Relaxed structures: NbMn

Films of NbMn with (010) faces were cut to different thicknesses. Each has the bulk's composition, and bare surfaces. Indices refer to the conventional cell of the ordered crystal (Cmmm). On the cubic axes of the simpler crystal in which Mn and Nb aren't told apart, (010) is of the type {110}. The in-plane lattice was held at the bulk's, and all atoms relaxed.

The (010) surface of NbMn (Cmmm), 6.7 Å film, spin-polarized, relaxed in PBEsol (GPAW):
6
Lattice="4.067 0 0 0 3.1046 0 0 0 17.4557" pbc="T T F"
Nb 0 1.552 6.363
Mn 2.033 0 6.748
Nb 0 0 8.728
Mn 2.033 1.552 8.728
Mn 2.033 0 10.707
Nb 0 1.552 11.093

The (010) surface of NbMn (Cmmm), 8.9 Å film, spin-polarized, relaxed in PBEsol (GPAW):
8
Lattice="4.067 0 0 0 3.1046 0 0 0 19.6835" pbc="T T F"
Nb 0 1.552 6.399
Mn 2.033 0 6.759
Nb 0 0 8.731
Mn 2.033 1.552 8.697
Mn 2.033 0 10.987
Nb 0 1.552 10.952
Mn 2.033 1.552 12.925
Nb 0 0 13.285

The (010) surface of NbMn (Cmmm), 11.1 Å film, spin-polarized, relaxed in PBEsol (GPAW):
10
Lattice="4.067 0 0 0 3.1046 0 0 0 21.9113" pbc="T T F"
Nb 0 1.552 6.388
Mn 2.033 0 6.738
Nb 0 0 8.732
Mn 2.033 1.552 8.681
Mn 2.033 0 10.956
Nb 0 1.552 10.956
Nb 0 0 13.179
Mn 2.033 1.552 13.23
Mn 2.033 0 15.173
Nb 0 1.552 15.524

The (010) surface of NbMn (Cmmm), 13.4 Å film, spin-polarized, relaxed in PBEsol (GPAW):
12
Lattice="4.067 0 0 0 3.1046 0 0 0 24.1392" pbc="T T F"
Nb 0 1.552 6.394
Mn 2.033 0 6.747
Nb 0 0 8.733
Mn 2.033 1.552 8.706
Mn 2.033 0 10.961
Nb 0 1.552 10.959
Nb 0 0 13.18
Mn 2.033 1.552 13.179
Mn 2.033 0 15.434
Nb 0 1.552 15.406
Mn 2.033 1.552 17.392
Nb 0 0 17.746
